Relaxed structures: CsCrP2Te7

A uniaxial stress strained CsCrP2Te7 along [100]. Positive strain is tensile. Indices refer to the conventional cell of the ordered crystal (C2). The atoms and the rest of the lattice relaxed, so that the only stress is the imposed one.

CsCrP2Te7 (C2), -2% uniaxial strain along [100], spin-polarized, relaxed in PBE (VASP):
{"group": "C2", "cell": {"a": 10.002, "b": 11.26, "c": 7.832, "beta": 94.51}, "sites": [["Cr", "2b", 0, 0.5136, 0.5], ["Cs", "2a", 0, 0.1106, 0], ["P", "4c", 0.1945, 0.861, 0.5653], ["Te", "2b", 0, 0.0048, 0.5], ["Te", "4c", 0.1584, 0.4818, 0.2325], ["Te", "4c", 0.161, 0.3625, 0.6848], ["Te", "4c", 0.1671, 0.6554, 0.6889]]}

CsCrP2Te7 (C2), -1% uniaxial strain along [100], spin-polarized, relaxed in PBE (VASP):
{"group": "C2", "cell": {"a": 10.104, "b": 11.213, "c": 7.812, "beta": 94.84}, "sites": [["Cr", "2b", 0, 0.5122, 0.5], ["Cs", "2a", 0, 0.113, 0], ["P", "4c", 0.1941, 0.8617, 0.5653], ["Te", "2b", 0, 0.0055, 0.5], ["Te", "4c", 0.1571, 0.4813, 0.2324], ["Te", "4c", 0.1638, 0.363, 0.6858], ["Te", "4c", 0.1682, 0.6538, 0.6878]]}

CsCrP2Te7 (C2), +1% uniaxial strain along [100], spin-polarized, relaxed in PBE (VASP):
{"group": "C2", "cell": {"a": 10.308, "b": 11.133, "c": 7.769, "beta": 95.78}, "sites": [["Cr", "2b", 0, 0.5091, 0.5], ["Cs", "2a", 0, 0.1179, 0], ["P", "4c", 0.1935, 0.8631, 0.5654], ["Te", "2b", 0, 0.007, 0.5], ["Te", "4c", 0.1538, 0.4804, 0.2322], ["Te", "4c", 0.1701, 0.6511, 0.6864], ["Te", "4c", 0.1702, 0.3637, 0.688]]}

CsCrP2Te7 (C2), +2% uniaxial strain along [100], spin-polarized, relaxed in PBE (VASP):
{"group": "C2", "cell": {"a": 10.411, "b": 11.091, "c": 7.752, "beta": 96.55}, "sites": [["Cr", "2b", 0, 0.5067, 0.5], ["Cs", "2a", 0, 0.1219, 0], ["P", "4c", 0.193, 0.8638, 0.5653], ["Te", "2b", 0, 0.0083, 0.5], ["Te", "4c", 0.151, 0.4793, 0.232], ["Te", "4c", 0.1711, 0.6496, 0.6855], ["Te", "4c", 0.1746, 0.364, 0.6895]]}

CsCrP2Te7 (C2), +2% uniaxial strain along [100], other dimensions held, spin-polarized, relaxed in PBE (VASP):
{"group": "C2", "cell": {"a": 10.41, "b": 11.172, "c": 7.793, "beta": 95.37}, "sites": [["Cr", "2b", 0, 0.5092, 0.5], ["Cs", "2a", 0, 0.1207, 0], ["P", "4c", 0.1936, 0.8629, 0.565], ["Te", "2b", 0, 0.0047, 0.5], ["Te", "4c", 0.1552, 0.4795, 0.234], ["Te", "4c", 0.1693, 0.3654, 0.6872], ["Te", "4c", 0.1701, 0.65, 0.6839]]}
